Relaxed structures: YCu2O4

In YCu2O4, a fraction x of the Y atoms was replaced by Lu. Every composition used one cell of 14 atoms with 2 of these sites, and the atoms and the lattice relaxed.

YLuCu4O8 (I-4), spin-polarized, relaxed in PBEsol (VASP):
{"group": "I-4", "cell": {"a": 5.584, "c": 9.505}, "sites": [["Cu", "8g", 0.0013, 0.251, 0.875], ["Lu", "2b", 0, 0, 0.5], ["O", "8g", 0.1436, 0.795, 0.6968], ["O", "8g", 0.1511, 0.2939, 0.0519], ["Y", "2c", 0, 0.5, 0.25]]}
